Relaxed structures: HfNbCN

Biaxial strain was applied to HfNbCN in the (0001) plane. Positive strain is tensile. The atoms and the rest of the lattice relaxed, so that the only stress is the imposed one.

HfNbCN (R3m), +1.5% biaxial strain in the (0001) plane, relaxed in PBEsol (VASP):
{"group": "R3m", "cell": {"a": 3.211, "c": 15.396}, "sites": [["C", "3a", 0, 0, 0.2486], ["Hf", "3a", 0, 0, 0.9987], ["N", "3a", 0, 0, 0.7503], ["Nb", "3a", 0, 0, 0.5024]]}

HfNbCN (R3m), +3% biaxial strain in the (0001) plane, relaxed in PBEsol (VASP):
{"group": "R3m", "cell": {"a": 3.259, "c": 15.224}, "sites": [["C", "3a", 0, 0, 0.2485], ["Hf", "3a", 0, 0, 0.9989], ["N", "3a", 0, 0, 0.7504], ["Nb", "3a", 0, 0, 0.5023]]}

HfNbCN (R3m), +4.5% biaxial strain in the (0001) plane, relaxed in PBEsol (VASP):
{"group": "R3m", "cell": {"a": 3.306, "c": 15.061}, "sites": [["C", "3a", 0, 0, 0.7516], ["Hf", "3a", 0, 0, 0.0009], ["N", "3a", 0, 0, 0.2496], ["Nb", "3a", 0, 0, 0.4979]]}

HfNbCN (R3m), +4.5% biaxial strain in the (0001) plane, other dimensions held, relaxed in PBEsol (VASP):
{"group": "R3m", "cell": {"a": 3.306, "c": 15.573}, "sites": [["C", "3a", 0, 0, 0.7514], ["Hf", "3a", 0, 0, 0.0016], ["N", "3a", 0, 0, 0.2499], ["Nb", "3a", 0, 0, 0.497]]}
